Relaxed structures: CsCdF3

In CsCdF3, one Cs atom in 8 was replaced by Rb or Ba. All runs used one cell of 40 atoms, in which the atoms and the lattice relaxed.

CsCdF3 (Pm-3m), relaxed in PBE (SIESTA):
{"group": "Pm-3m", "cell": {"a": 4.516}, "sites": [["Cd", "1b", 0.5, 0.5, 0.5], ["Cs", "1a", 0, 0, 0], ["F", "3c", 0, 0.5, 0.5]]}

Rb substituting for Cs in CsCdF3 (Pm-3m), 1 in 8, relaxed in PBEsol (Quantum ESPRESSO):
{"group": "Pm-3m", "cell": {"a": 8.922}, "sites": [["Cd", "8g", 0.2496, 0.2496, 0.2496], ["Cs", "1b", 0.5, 0.5, 0.5], ["Cs", "3c", 0, 0.5, 0.5], ["Cs", "3d", 0, 0, 0.5], ["F", "12i", 0, 0.2474, 0.2474], ["F", "12j", 0.2498, 0.2498, 0.5], ["Rb", "1a", 0, 0, 0]]}

Rb substituting for Cs in CsCdF3 (Pm-3m), 1 in 8, relaxed in PBE (SIESTA):
{"group": "Pm-3m", "cell": {"a": 9.017}, "sites": [["Cd", "8g", 0.2497, 0.2497, 0.2497], ["Cs", "1b", 0.5, 0.5, 0.5], ["Cs", "3c", 0, 0.5, 0.5], ["Cs", "3d", 0, 0, 0.5], ["F", "12i", 0, 0.2476, 0.2476], ["F", "12j", 0.2499, 0.2499, 0.5], ["Rb", "1a", 0, 0, 0]]}

Ba substituting for Cs in CsCdF3 (Pm-3m), 1 in 8, relaxed in PBEsol (Quantum ESPRESSO):
{"group": "Pm-3m", "cell": {"a": 8.963}, "sites": [["Ba", "1a", 0, 0, 0], ["Cd", "8g", 0.2497, 0.2497, 0.2497], ["Cs", "1b", 0.5, 0.5, 0.5], ["Cs", "3c", 0, 0.5, 0.5], ["Cs", "3d", 0, 0, 0.5], ["F", "12i", 0, 0.2313, 0.2313], ["F", "12j", 0.2467, 0.2467, 0.5]]}

Ba substituting for Cs in CsCdF3 (Pm-3m), 1 in 8, relaxed in r2SCAN (VASP):
{"group": "Pm-3m", "cell": {"a": 9.001}, "sites": [["Ba", "1a", 0, 0, 0], ["Cd", "8g", 0.2497, 0.2497, 0.2497], ["Cs", "1b", 0.5, 0.5, 0.5], ["Cs", "3c", 0, 0.5, 0.5], ["Cs", "3d", 0, 0, 0.5], ["F", "12i", 0, 0.2317, 0.2317], ["F", "12j", 0.247, 0.247, 0.5]]}

Ba substituting for Cs in CsCdF3 (Pm-3m), 1 in 8, relaxed in PBE (SIESTA):
{"group": "Pm-3m", "cell": {"a": 9.06}, "sites": [["Ba", "1a", 0, 0, 0], ["Cd", "8g", 0.2496, 0.2496, 0.2496], ["Cs", "1b", 0.5, 0.5, 0.5], ["Cs", "3c", 0, 0.5, 0.5], ["Cs", "3d", 0, 0, 0.5], ["F", "12i", 0, 0.2306, 0.2306], ["F", "12j", 0.2466, 0.2466, 0.5]]}
